Sr2Al2Se5 (Ima2)

This crystal was built from Sr2In2O5 (Ima2) by replacing O by Se, then replacing In by Al.

Method
Structure relaxed by r2SCAN in the program VASP. Also run on that structure: G0W0@r2SCAN (VASP). Relaxed separately: PBEsol (GPAW) and the machine-learned potential PET-OMAD-S.

Computing times, on virtual CPUs of a shared Intel Xeon server
Method | k-points | One run
r2SCAN (VASP) | 3×3×3 | not given
r2SCAN (GPAW) | 3×3×3 | 8.4 min on 8 CPUs
PBEsol (GPAW) | 3×3×3 | 4.4 min on 4 CPUs
mBEEF (VASP) | 3×3×3 | not given
HSE06 (VASP) | 2×2×2 | not given
G0W0@r2SCAN (VASP) | 2×2×2 | not given
PET-OMAD-S | n/a | under 1 s on 1 CPU
One run is the wall time to compute the 18-atom cell from scratch, at fixed geometry with those k-points, plus any analysis of its bands, orbitals and charges, which differs between methods.

The G0W0@r2SCAN gap is rough, as its basis and k-mesh aren't fully converged.

Structure
data_Sr2Al2Se5
_symmetry_space_group_name_H-M 'Ima2'
_symmetry_Int_Tables_number 46
_cell_length_a 18.08
_cell_length_b 7.53
_cell_length_c 7.013
_cell_angle_alpha 90
_cell_angle_beta 90
_cell_angle_gamma 90
loop_
_atom_site_label
_atom_site_fract_x
_atom_site_fract_y
_atom_site_fract_z
Se1 0.25 0.1223 0.1159
Se2 0.0217 0.2377 0.2574
Se3 0.1431 0.5706 0.0514
Sr1 0.1029 0.5409 0.4931
Al1 0 0 0.5043
Al2 0.25 0.0926 0.4629

Sr has 7 Se at 3.04 to 3.27 Å.

Properties
Property | Method and value
Band gap (eV) | r2SCAN gives 0.74, G0W0@r2SCAN gives 1.39, PBEsol gives 0.48
Formation energy (eV/atom) | r2SCAN gives −1.530, PBEsol gives −1.314, PET-OMAD-S gives −1.322
Volume per atom (Å³) | r2SCAN gives 26.52, PBEsol gives 26.01, PET-OMAD-S gives 25.86
Bulk modulus (GPa) | PET-OMAD-S gives 49
Harmonic-mean electron mass (m_e) | r2SCAN gives 0.293

In r2SCAN the gap is direct; the valence edge is mainly Se p; the conduction edge is mainly Al s and Se p.

Stability
At 0 K, PET-OMAD-S finds no imaginary vibration in a supercell of 72 atoms.